RuCo2Cu (Cm)

The starting structure is that of Co (Fm-3m), with 1/4 of the Co replaced by Ru and 1/4 of the Co replaced by Cu in one ordered arrangement.

Method
The geometry is from PBE (Quantum ESPRESSO, 45 Ry cutoff) under symmetry constraints. Single-point runs followed with r2SCAN (VASP). Values from the machine-learned potential SevenNet-0 follow a separate relaxation.

Computing times, on virtual CPUs of a shared server
Method | k-points | One run
PBE (Quantum ESPRESSO) | 16×16×9 | 4.7 min on 16 CPUs
r2SCAN (VASP) | 16×16×9 | not given
SevenNet-0 | n/a | under 1 s on 1 CPU
One run is the wall time to compute the 4-atom cell from scratch, at fixed geometry with those k-points, plus any analysis of its bands, orbitals and charges, which differs between methods.

The density of states is a broadened average over interpolated bands, and can be 20% or more from the value at the Fermi level itself. Bulk RuCo2Cu was computed with parallel spins. At its relaxed geometry under PBE, one antiparallel start ends about 65 meV per magnetic atom higher, and no other order was tried.

Structure
The crystal is monoclinic (Cm). Its primitive cell in fractional coordinates:
a, b, c = 4.487, 4.487, 4.467 Å; α, β, γ = 100.47°, 100.47°, 33°
Co 0.996 0.996 0.9983
Co 0.2568 0.2568 0.7527
Cu 0.5026 0.5026 0.5096
Ru 0.7446 0.7446 0.2394

Stability
At 0 K, SevenNet-0 finds no imaginary vibration in a supercell of 32 atoms. In PBE it is unstable against its elements.

Properties
Formation energy (eV/atom): PBE gives 0.212, SevenNet-0 gives 0.184
Spin moment per atom (μB): PBE gives 0.94, r2SCAN gives 1.13
Volume per atom (Å³): PBE gives 12.03, SevenNet-0 gives 11.94
Bulk modulus (GPa): SevenNet-0 gives 183
Density of states at E_F (states/eV per atom): PBE gives 1.13, r2SCAN gives 0.77

It has no band gap in PBE, and the states at the Fermi level are mainly Co d and Ru d. In VASP, PBE gives a density of states at E_F of 1.24 states/eV per atom. All-electron LDA in the program FLEUR disagrees on the density of states at E_F, giving 1.43 states/eV per atom.